Computed properties of PbSiAs2 (I-42d)

PbSiAs2 was derived from CdSiAs2 (I-42d) by replacing Cd by Pb.

VASP relaxed the cell in r2SCAN, with PBE PAW potentials (Si, As, Pb_d), a 450 eV cutoff, Gaussian smearing of 0.1 eV. That geometry also served for the hybrid HSE06 (VASP). A copy was also relaxed with PBEsol (GPAW) and MS1 (VASP).

Computing times, on virtual CPUs of a shared Intel Xeon server
Method | k-points | One run
r2SCAN (VASP) | 8×8×8 | not given
r2SCAN (GPAW) | 8×8×8 | 2.9 min on 8 CPUs
PBEsol (GPAW) | 8×8×8 | 3.2 min on 2 CPUs
MS1 (VASP) | 8×8×8 | not given
LAK (VASP) | 8×8×8 | not given
HSE06 (VASP) | 8×8×8 | not given
One run is the wall time to compute the 8-atom cell from scratch, at fixed geometry with those k-points, plus any analysis of its bands, orbitals and charges, which differs between methods. HSE06 (VASP) takes its exact exchange from every second k-point along each axis.

The cell's proportions changed by 63% as it relaxed. A machine-learned potential finds that this structure, once disturbed, distorts and gains at least 43 meV per atom. Spin-orbit coupling is left out of the properties listed below, though the crystal holds Pb. MS1 is a meta-GGA “made simple”, with one fitted parameter. MS1 typically makes a semiconductor's gap 0.6 eV too narrow. The density of states is a broadened average over interpolated bands, and can be 20% or more from the value at the Fermi level itself.

The crystal is tetragonal (I-42d). Its primitive cell in POSCAR format:
PbSiAs2
1.0
-3.463 3.463 4.2027
3.463 -3.463 4.2027
3.463 3.463 -4.2027
Si As Pb
2 4 2
Direct
0.25 0.75 0.5
0.5 0.5 0
0.5475 0.625 0.4225
0.375 0.7975 0.9225
0.2025 0.125 0.5775
0.875 0.4525 0.0775
0.75 0.25 0.5
0 0 0

Property | r2SCAN | HSE06 | PBEsol | MS1
Band gap (eV) | 0.13 | 0.28 | 0.00 | 0.00
Formation energy (eV/atom) | −0.022 | n/a | 0.055 | 0.080
Volume per atom (Å³) | 25.20 | n/a | 24.18 | 25.19
Density of states at E_F (states/eV per atom) | n/a | n/a | 0.05 | 0.02

LAK in the program VASP disagrees on the volume per atom, giving 27.08 Å³. The machine-learned potential SevenNet-l3i5 has no result, as it relaxes the crystal to another structure.

At 0 K, local-orbital vdW-DF-cx in the program SIESTA finds no imaginary vibration at the zone centre.